Relaxed structures: Ti2NbTa2C5

A uniaxial stress strained Ti2NbTa2C5 along [0001]. Positive strain is tensile. The atoms and the rest of the lattice relaxed, so that the only stress is the imposed one.

Ti2NbTa2C5 (R3m), -1% uniaxial strain along [0001], relaxed in PBEsol (VASP):
{"group": "R3m", "cell": {"a": 3.115, "c": 37.552}, "sites": [["C", "3a", 0, 0, 0.0996], ["C", "3a", 0, 0, 0.2997], ["C", "3a", 0, 0, 0.5004], ["C", "3a", 0, 0, 0.7015], ["C", "3a", 0, 0, 0.8988], ["Nb", "3a", 0, 0, 0.0009], ["Ta", "3a", 0, 0, 0.5991], ["Ta", "3a", 0, 0, 0.8], ["Ti", "3a", 0, 0, 0.1996], ["Ti", "3a", 0, 0, 0.4003]]}

Ti2NbTa2C5 (R3m), -2% uniaxial strain along [0001], relaxed in PBEsol (VASP):
{"group": "R3m", "cell": {"a": 3.123, "c": 37.173}, "sites": [["C", "3a", 0, 0, 0.1012], ["C", "3a", 0, 0, 0.2985], ["C", "3a", 0, 0, 0.4996], ["C", "3a", 0, 0, 0.7003], ["C", "3a", 0, 0, 0.9004], ["Nb", "3a", 0, 0, 0.999], ["Ta", "3a", 0, 0, 0.2], ["Ta", "3a", 0, 0, 0.4009], ["Ti", "3a", 0, 0, 0.5997], ["Ti", "3a", 0, 0, 0.8005]]}

Ti2NbTa2C5 (R3m), -3% uniaxial strain along [0001], relaxed in PBEsol (VASP):
{"group": "R3m", "cell": {"a": 3.131, "c": 36.793}, "sites": [["C", "3a", 0, 0, 0.0996], ["C", "3a", 0, 0, 0.2998], ["C", "3a", 0, 0, 0.5004], ["C", "3a", 0, 0, 0.7015], ["C", "3a", 0, 0, 0.8988], ["Nb", "3a", 0, 0, 0.001], ["Ta", "3a", 0, 0, 0.5991], ["Ta", "3a", 0, 0, 0.8], ["Ti", "3a", 0, 0, 0.1995], ["Ti", "3a", 0, 0, 0.4003]]}

Ti2NbTa2C5 (R3m), -3% uniaxial strain along [0001], other dimensions held, relaxed in PBEsol (VASP):
{"group": "R3m", "cell": {"a": 3.108, "c": 36.793}, "sites": [["C", "3a", 0, 0, 0.1013], ["C", "3a", 0, 0, 0.2984], ["C", "3a", 0, 0, 0.4995], ["C", "3a", 0, 0, 0.7002], ["C", "3a", 0, 0, 0.9005], ["Nb", "3a", 0, 0, 0.999], ["Ta", "3a", 0, 0, 0.2], ["Ta", "3a", 0, 0, 0.401], ["Ti", "3a", 0, 0, 0.5997], ["Ti", "3a", 0, 0, 0.8005]]}
